YAu5 (P-62m)

This crystal was derived from ScAu5 (P-62m) by replacing Sc by Y.

We optimised the atoms and lattice with plane-wave r2SCAN in our DFT code, keeping the symmetry. For comparison we relaxed it with the hybrid HSE06 (our DFT code).

Computing times, on virtual CPUs of a shared AMD EPYC server
Method | k-points | One run
r2SCAN (our DFT code) | 9×9×8 | 69 s on 1 CPU
revTPSS (VASP) | 9×9×8 | not given
OFR2 (VASP) | 9×9×8 | not given
HSE06 (our DFT code) | 7×7×7 | 60 s on 6 CPUs
HISS (our DFT code) | 7×7×7 | 64 s on 6 CPUs
One run is the wall time to compute the 6-atom cell from scratch, at fixed geometry with those k-points, plus any analysis of its bands, orbitals and charges, which differs between methods.

The plasma energy is the unscreened one, from the bands' slopes on the Fermi surface, which was sampled on a fine grid of its own, and not on the k-mesh. It is not the plasmon's energy, which is shifted by transitions between bands. Among metals that have been measured, Drude fits to optical data mostly come within 10% of such values for simple and noble metals. They are up to about 40% lower for transition metals and their compounds, and lower still for strongly correlated ones. The mean over directions is a root mean square. Spin-orbit coupling can matter with Au: in tests on metals with 5d elements, it lowered the plasma energy by 5% typically and 17% at most. The resistivity is only the part that phonons cause in a perfect, ordered crystal, by the Boltzmann equation with harmonic phonons and no thermal expansion. In tests, half of 74 compounds measured 1.1 to 2 times r2SCAN's value, or 1.2 to 2.1 times PBEsol's, in part from their defects. A quarter measured more, carbides often several times as much, and a few about a third less than was computed. Spin-orbit coupling is left out, and can matter with Au: in tests with Ta, W, Re, Ir and Pt, leaving it out put the resistivity 4 to 36% low. The mean over directions is the inverse of the mean conductivity, and is near a polycrystal's value. HSE06 tends to make a metal's bands too wide and its moments too large, so a GGA is often nearer to measurement.

Method | Formation energy (eV/atom) | Volume per atom (Å³) | Resistivity from phonons at 300 K (mean over directions), in μΩ cm | Drude plasma energy (mean over directions), in eV
r2SCAN | −0.457 | 19.08 | 32.2 | 5.74
HSE06 | −0.436 | 19.11 | n/a | n/a

It has no band gap in r2SCAN. It has none in HSE06 or HISS either.

At 0 K, r2SCAN finds no imaginary vibration in a supercell of 72 atoms.

data_YAu5
_symmetry_space_group_name_H-M 'P-62m'
_symmetry_Int_Tables_number 189
_cell_length_a 5.134
_cell_length_b 5.134
_cell_length_c 5.015
_cell_angle_alpha 90
_cell_angle_beta 90
_cell_angle_gamma 120
loop_
_atom_site_label
_atom_site_fract_x
_atom_site_fract_y
_atom_site_fract_z
Y1 0 0 0
Au1 0.3333 0.6667 0
Au2 0 0.3352 0.5